Relaxed structures: CoGe2

The crystal structure of CoGe2 was changed from Cmce to AlB2 type or MoSi2 type. The composition was held, and the atoms and the lattice relaxed within each structure's symmetry.

CoGe2 (I4/mmm), unstable to distortion according to a learned potential, relaxed in PBEsol (Quantum ESPRESSO):
{"group": "I4/mmm", "cell": {"a": 3.262, "c": 7.749}, "sites": [["Co", "2a", 0, 0, 0], ["Ge", "4e", 0, 0, 0.3395]]}
